Relaxed structures: Cd3Mg2S4Se

In Cd3Mg2S4Se, a fraction x of the Cd atoms was replaced by Hg. Every composition used one cell of 10 atoms with 3 of these sites, and the atoms and the lattice relaxed.

Cd2HgMg2S4Se (Imm2), unstable to distortion according to a learned potential, relaxed in PBEsol (VASP):
{"group": "Imm2", "cell": {"a": 3.815, "b": 5.367, "c": 19.208}, "sites": [["Cd", "2a", 0, 0, 0.2044], ["Cd", "2a", 0, 0, 0.4006], ["Hg", "2a", 0, 0, 0.6023], ["Mg", "2a", 0, 0, 0.8014], ["Mg", "2a", 0, 0, 0.9906], ["S", "2b", 0, 0.5, 0.2095], ["S", "2b", 0, 0.5, 0.3982], ["S", "2b", 0, 0.5, 0.8014], ["S", "2b", 0, 0.5, 0.9966], ["Se", "2b", 0, 0.5, 0.5951]]}

CdHg2Mg2S4Se (Imm2), unstable to distortion according to a learned potential, relaxed in PBEsol (VASP):
{"group": "Imm2", "cell": {"a": 3.826, "b": 5.381, "c": 19.278}, "sites": [["Cd", "2a", 0, 0, 0.2038], ["Hg", "2a", 0, 0, 0.401], ["Hg", "2a", 0, 0, 0.6022], ["Mg", "2a", 0, 0, 0.8004], ["Mg", "2a", 0, 0, 0.9911], ["S", "2b", 0, 0.5, 0.2098], ["S", "2b", 0, 0.5, 0.3987], ["S", "2b", 0, 0.5, 0.7994], ["S", "2b", 0, 0.5, 0.9989], ["Se", "2b", 0, 0.5, 0.5947]]}

Hg3Mg2S4Se (Imm2), unstable to distortion according to a learned potential, relaxed in PBEsol (VASP):
{"group": "Imm2", "cell": {"a": 3.835, "b": 5.377, "c": 19.388}, "sites": [["Hg", "2a", 0, 0, 0.2044], ["Hg", "2a", 0, 0, 0.4014], ["Hg", "2a", 0, 0, 0.6012], ["Mg", "2a", 0, 0, 0.8008], ["Mg", "2a", 0, 0, 0.9902], ["S", "2b", 0, 0.5, 0.2102], ["S", "2b", 0, 0.5, 0.3981], ["S", "2b", 0, 0.5, 0.8025], ["S", "2b", 0, 0.5, 0.9986], ["Se", "2b", 0, 0.5, 0.5926]]}
